Relaxed structures: LaPd4Zn

The crystal structure of LaPd4Zn was changed from Cmmm to P-6m2 or F-43m. The composition was held, and the atoms and the lattice relaxed within each structure's symmetry.

LaPd4Zn (Cmmm), relaxed in PBEsol (Quantum ESPRESSO):
{"group": "Cmmm", "cell": {"a": 5.479, "b": 8.718, "c": 4.426}, "sites": [["La", "2a", 0, 0, 0], ["Pd", "4f", 0.25, 0.25, 0.5], ["Pd", "4i", 0, 0.3376, 0], ["Zn", "2c", 0, 0.5, 0.5]]}

LaPd4Zn (Cmmm), relaxed in GAM (VASP):
{"group": "Cmmm", "cell": {"a": 5.64, "b": 8.963, "c": 4.599}, "sites": [["La", "2a", 0, 0, 0], ["Pd", "4f", 0.25, 0.25, 0.5], ["Pd", "4i", 0, 0.3381, 0], ["Zn", "2c", 0, 0.5, 0.5]]}

LaPd4Zn (P-6m2), unstable to distortion according to a learned potential, relaxed in PBEsol (Quantum ESPRESSO):
{"group": "P-6m2", "cell": {"a": 5.401, "c": 4.233}, "sites": [["La", "1a", 0, 0, 0], ["Pd", "1c", "1/3", "2/3", 0], ["Pd", "3k", 0.5018, 0.0036, 0.5], ["Zn", "1e", "2/3", "1/3", 0]]}

LaPd4Zn (P-6m2), unstable to distortion according to a learned potential, relaxed in GAM (VASP):
{"group": "P-6m2", "cell": {"a": 5.56, "c": 4.4}, "sites": [["La", "1a", 0, 0, 0], ["Pd", "1c", "1/3", "2/3", 0], ["Pd", "3k", 0.5017, 0.0033, 0.5], ["Zn", "1e", "2/3", "1/3", 0]]}

LaPd4Zn (F-43m), relaxed in PBEsol (Quantum ESPRESSO):
{"group": "F-43m", "cell": {"a": 7.513}, "sites": [["La", "4a", 0, 0, 0], ["Pd", "16e", 0.1242, 0.1242, 0.6242], ["Zn", "4c", 0.25, 0.25, 0.25]]}

LaPd4Zn (F-43m), relaxed in GAM (VASP):
{"group": "F-43m", "cell": {"a": 7.749}, "sites": [["La", "4a", 0, 0, 0], ["Pd", "16e", 0.1242, 0.1242, 0.6242], ["Zn", "4c", 0.25, 0.25, 0.25]]}
